LaNiCu2 (P63/mmc)

The starting structure is a calculated one from the Alexandria database (agm002167994).

How was it computed?
The geometry is from r2SCAN (VASP, 500 eV cutoff) under symmetry constraints. Single-point runs followed with the hybrid HSE06 (VASP). Values from the machine-learned potential PET-OMat-S and optPBE-vdW (VASP) follow a separate relaxation.

Computing times, on virtual CPUs of a shared Intel Xeon server
Method | k-points | One run
r2SCAN (VASP) | 11×11×4 | not given
optPBE-vdW (VASP) | 11×11×4 | not given
rSCAN (Quantum ESPRESSO) | 11×11×4 | 7.8 min on 16 CPUs
HSE06 (VASP) | 10×10×4 | not given
PET-OMat-S | n/a | under 1 s on 1 CPU
One run is the wall time to compute the 8-atom cell from scratch, at fixed geometry with those k-points, plus any analysis of its bands, orbitals and charges, which differs between methods. HSE06 (VASP) takes its exact exchange from every second k-point along each axis.

The properties listed below are for a state with no moment on Ni. HSE06 tends to make a metal's bands too wide and its moments too large, so a GGA is often nearer to measurement. optPBE-vdW is a nonlocal van der Waals functional whose exchange was fitted to molecular dimers. The density of states is a broadened average over interpolated bands, and can be 20% or more from the value at the Fermi level itself. The k-mesh alone can make changes of about 3% in the density of states, so its trend here is hardly resolved.

What does the calculation predict?
Property | Method and value
Formation energy (eV/atom) | r2SCAN gives −0.148, PET-OMat-S gives −0.174, optPBE-vdW gives −0.204
Bulk modulus (GPa) | PET-OMat-S gives 83, optPBE-vdW gives 82
Density of states within 0.4 eV of E_F (states/eV per atom) | r2SCAN gives 0.69, HSE06 gives 0.51, optPBE-vdW gives 0.75
Shear modulus (GPa) | PET-OMat-S gives 22, optPBE-vdW gives 21

r2SCAN in the program GPAW has no result, as it didn't converge within the allowed steps. PBEsol in the program GPAW has no result, as it didn't converge within the allowed steps.

What is known of its stability?
At 0 K, optPBE-vdW finds no imaginary vibration at the zone centre, though PET-OMat-S finds a vibration that is very soft or unstable.

Where are the atoms?
The crystal is hexagonal, P63/mmc (No. 194), with a = 4.151 Å, c = 9.654 Å. Its sites are Ni 2a (0, 0, 0); Cu 4f (2/3, 1/3, 0.048); La 2c (1/3, 2/3, 1/4).